Triclinic Ag5AuSn4Sb4 from first principles

This crystal was derived from Au3Sn2Sb2 (C2/m) by replacing 83.3% of the Au by Ag in an ordered pattern.

How was it computed?
PBEsol: plane-wave DFT (VASP), gave the structure
PET-MAD-S 1.6: machine-learned potential, relaxed for itself

Computing times, on virtual CPUs of a shared Intel Xeon server
Method | k-points | One run
PBEsol (VASP) | 5×5×4 | 2.6 min on 6 CPUs
PET-MAD-S 1.6 | n/a | under 1 s on 1 CPU
One run is the wall time to compute the 14-atom cell from scratch, at fixed geometry with those k-points, plus any analysis of its bands, orbitals and charges, which differs between methods.

The density of states is a broadened average over interpolated bands, and can be 20% or more from the value at the Fermi level itself. The k-mesh alone changes the proportions of a cell here by 13.1%, so axial ratios and single lattice constants are uncertain by about that much.

Where are the atoms?
data_Ag5AuSn4Sb4
_symmetry_space_group_name_H-M 'P-1'
_symmetry_Int_Tables_number 2
_cell_length_a 6.819
_cell_length_b 6.868
_cell_length_c 7.792
_cell_angle_alpha 104.04
_cell_angle_beta 104.71
_cell_angle_gamma 102.08
loop_
_atom_site_label
_atom_site_fract_x
_atom_site_fract_y
_atom_site_fract_z
Sn1 0.4681 0.2051 0.1675
Sn2 0.0298 0.303 0.3334
Sb1 0.1382 0.3405 0.8767
Sb2 0.365 0.1664 0.6279
Ag1 0 0 0
Au1 0.5 0.5 0.5
Ag2 0.2804 0.7637 0.0692
Ag3 0.2183 0.7436 0.4298

What does the calculation predict?
Property | PBEsol | PET-MAD-S 1.6
Formation energy (eV/atom) | 0.009 | 0.074
Volume per atom (Å³) | 23.42 | 24.15
Bulk modulus (GPa) | n/a | 60
Density of states within 0.4 eV of E_F (states/eV per atom) | 0.42 | n/a

It has no band gap in PBEsol.

What is known of its stability?
At 0 K, PET-MAD-S 1.6 finds no imaginary vibration in a supercell of 56 atoms.